Relaxed structures: Cd2SnSe2Te

In Cd2SnSe2Te, every Cd atom was replaced by Zn, Ge or Hg. Each began in the structure of Cd2SnSe2Te, and the atoms and the lattice relaxed within its symmetry.

Zn2SnSe2Te (I4/mmm), held on the lattice of Cd2SnSe2Te, relaxed in LDA (VASP):
{"group": "I4/mmm", "cell": {"a": 4.154, "c": 17.13}, "sites": [["Se", "4e", 0, 0, 0.3269], ["Sn", "2b", 0, 0, 0.5], ["Te", "2a", 0, 0, 0], ["Zn", "4e", 0, 0, 0.179]]}
